Relaxed structures: IrGaAl4

In IrGaAl4, one Ir atom in 4 was replaced by Fe or Ru. All runs used one cell of 24 atoms, in which the atoms and the lattice relaxed.

IrGaAl4 (Fddd), relaxed in r2SCAN (our DFT code):
{"group": "Fddd", "origin": 2, "cell": {"a": 8.413, "b": 8.437, "c": 11.807}, "sites": [["Al", "32h", 0.1164, 0.3667, 0.7495], ["Ga", "8a", 0.125, 0.125, 0.125], ["Ir", "8b", 0.125, 0.125, 0.625]]}

IrGaAl4 (Fddd), relaxed in PBEsol (our DFT code):
{"group": "Fddd", "origin": 2, "cell": {"a": 8.397, "b": 8.431, "c": 11.799}, "sites": [["Al", "32h", 0.1166, 0.367, 0.7493], ["Ga", "8a", 0.125, 0.125, 0.125], ["Ir", "8b", 0.125, 0.125, 0.625]]}

IrGaAl4 (Fddd), relaxed in N12 (VASP):
{"group": "Fddd", "origin": 2, "cell": {"a": 8.337, "b": 8.364, "c": 11.724}, "sites": [["Al", "32h", 0.1169, 0.3676, 0.7495], ["Ga", "8a", 0.125, 0.125, 0.125], ["Ir", "8b", 0.125, 0.125, 0.625]]}

IrGaAl4 (Fddd), relaxed in HSE06 (our DFT code):
{"group": "Fddd", "origin": 2, "cell": {"a": 8.441, "b": 8.461, "c": 11.798}, "sites": [["Al", "32h", 0.1153, 0.3658, 0.7495], ["Ga", "8a", 0.125, 0.125, 0.125], ["Ir", "8b", 0.125, 0.125, 0.625]]}

Fe substituting for Ir in IrGaAl4 (Fddd), 1 in 4, relaxed in r2SCAN (our DFT code):
{"group": "C222", "cell": {"a": 8.423, "b": 11.679, "c": 8.41}, "sites": [["Al", "8l", 0.0075, 0.1257, 0.2574], ["Al", "8l", 0.0078, 0.3786, 0.2323], ["Al", "8l", 0.2335, 0.3791, 0.0035], ["Al", "8l", 0.242, 0.1252, 0.4876], ["Fe", "2b", 0, 0.5, 0], ["Ga", "2a", 0, 0, 0], ["Ga", "2c", 0, 0.5, 0.5], ["Ga", "4k", 0.25, 0.25, 0.7464], ["Ir", "2d", 0, 0, 0.5], ["Ir", "4k", 0.25, 0.25, 0.2444]]}

Fe substituting for Ir in IrGaAl4 (Fddd), 1 in 4, relaxed in PBEsol (our DFT code):
{"group": "C222", "cell": {"a": 8.416, "b": 11.669, "c": 8.396}, "sites": [["Al", "8l", 0.0073, 0.1259, 0.2571], ["Al", "8l", 0.0078, 0.3786, 0.2326], ["Al", "8l", 0.2337, 0.3791, 0.0031], ["Al", "8l", 0.2423, 0.1251, 0.4876], ["Fe", "2b", 0, 0.5, 0], ["Ga", "2a", 0, 0, 0], ["Ga", "2c", 0, 0.5, 0.5], ["Ga", "4k", 0.25, 0.25, 0.7462], ["Ir", "2d", 0, 0, 0.5], ["Ir", "4k", 0.25, 0.25, 0.2441]]}

Fe substituting for Ir in IrGaAl4 (Fddd), 1 in 4, relaxed in N12 (VASP):
{"group": "C222", "cell": {"a": 8.348, "b": 11.596, "c": 8.33}, "sites": [["Al", "8l", 0.0065, 0.1258, 0.2568], ["Al", "8l", 0.0078, 0.3785, 0.2331], ["Al", "8l", 0.2346, 0.3791, 0.0023], ["Al", "8l", 0.2429, 0.1251, 0.4875], ["Fe", "2b", 0, 0.5, 0], ["Ga", "2a", 0, 0, 0], ["Ga", "2c", 0, 0.5, 0.5], ["Ga", "4k", 0.25, 0.25, 0.7459], ["Ir", "2d", 0, 0, 0.5], ["Ir", "4k", 0.25, 0.25, 0.2434]]}

Fe substituting for Ir in IrGaAl4 (Fddd), 1 in 4, relaxed in HSE06 (our DFT code):
{"group": "C222", "cell": {"a": 8.451, "b": 11.646, "c": 8.441}, "sites": [["Al", "8l", 0.0083, 0.1258, 0.2583], ["Al", "8l", 0.009, 0.3791, 0.2302], ["Al", "8l", 0.2318, 0.3794, 0.0037], ["Al", "8l", 0.241, 0.1251, 0.4857], ["Fe", "2b", 0, 0.5, 0], ["Ga", "2a", 0, 0, 0], ["Ga", "2c", 0, 0.5, 0.5], ["Ga", "4k", 0.25, 0.25, 0.7456], ["Ir", "2d", 0, 0, 0.5], ["Ir", "4k", 0.25, 0.25, 0.2434]]}

Ru substituting for Ir in IrGaAl4 (Fddd), 1 in 4, relaxed in r2SCAN (our DFT code):
{"group": "C222", "cell": {"a": 8.443, "b": 11.775, "c": 8.425}, "sites": [["Al", "8l", 0.0078, 0.1253, 0.2582], ["Al", "8l", 0.0081, 0.3753, 0.2394], ["Al", "8l", 0.2398, 0.3759, 0.0057], ["Al", "8l", 0.2417, 0.1248, 0.4893], ["Ga", "2a", 0, 0, 0], ["Ga", "2c", 0, 0.5, 0.5], ["Ga", "4k", 0.25, 0.25, 0.7473], ["Ir", "2d", 0, 0, 0.5], ["Ir", "4k", 0.25, 0.25, 0.2476], ["Ru", "2b", 0, 0.5, 0]]}

Ru substituting for Ir in IrGaAl4 (Fddd), 1 in 4, relaxed in PBEsol (our DFT code):
{"group": "C222", "cell": {"a": 8.431, "b": 11.768, "c": 8.412}, "sites": [["Al", "8l", 0.0076, 0.1254, 0.2579], ["Al", "8l", 0.0079, 0.3754, 0.2396], ["Al", "8l", 0.24, 0.376, 0.0055], ["Al", "8l", 0.242, 0.1247, 0.4896], ["Ga", "2a", 0, 0, 0], ["Ga", "2c", 0, 0.5, 0.5], ["Ga", "4k", 0.25, 0.25, 0.7473], ["Ir", "2d", 0, 0, 0.5], ["Ir", "4k", 0.25, 0.25, 0.2476], ["Ru", "2b", 0, 0.5, 0]]}

Ru substituting for Ir in IrGaAl4 (Fddd), 1 in 4, relaxed in N12 (VASP):
{"group": "C222", "cell": {"a": 8.364, "b": 11.697, "c": 8.351}, "sites": [["Al", "8l", 0.0069, 0.1253, 0.2577], ["Al", "8l", 0.0074, 0.3754, 0.24], ["Al", "8l", 0.2407, 0.3759, 0.005], ["Al", "8l", 0.2427, 0.1247, 0.4896], ["Ga", "2a", 0, 0, 0], ["Ga", "2c", 0, 0.5, 0.5], ["Ga", "4k", 0.25, 0.25, 0.7468], ["Ir", "2d", 0, 0, 0.5], ["Ir", "4k", 0.25, 0.25, 0.2473], ["Ru", "2b", 0, 0.5, 0]]}

Ru substituting for Ir in IrGaAl4 (Fddd), 1 in 4, relaxed in HSE06 (our DFT code):
{"group": "C222", "cell": {"a": 8.47, "b": 11.76, "c": 8.448}, "sites": [["Al", "8l", 0.0086, 0.1254, 0.2591], ["Al", "8l", 0.0091, 0.3753, 0.2381], ["Al", "8l", 0.2387, 0.3762, 0.0065], ["Al", "8l", 0.2408, 0.1247, 0.4881], ["Ga", "2a", 0, 0, 0], ["Ga", "2c", 0, 0.5, 0.5], ["Ga", "4k", 0.25, 0.25, 0.7471], ["Ir", "2d", 0, 0, 0.5], ["Ir", "4k", 0.25, 0.25, 0.2473], ["Ru", "2b", 0, 0.5, 0]]}
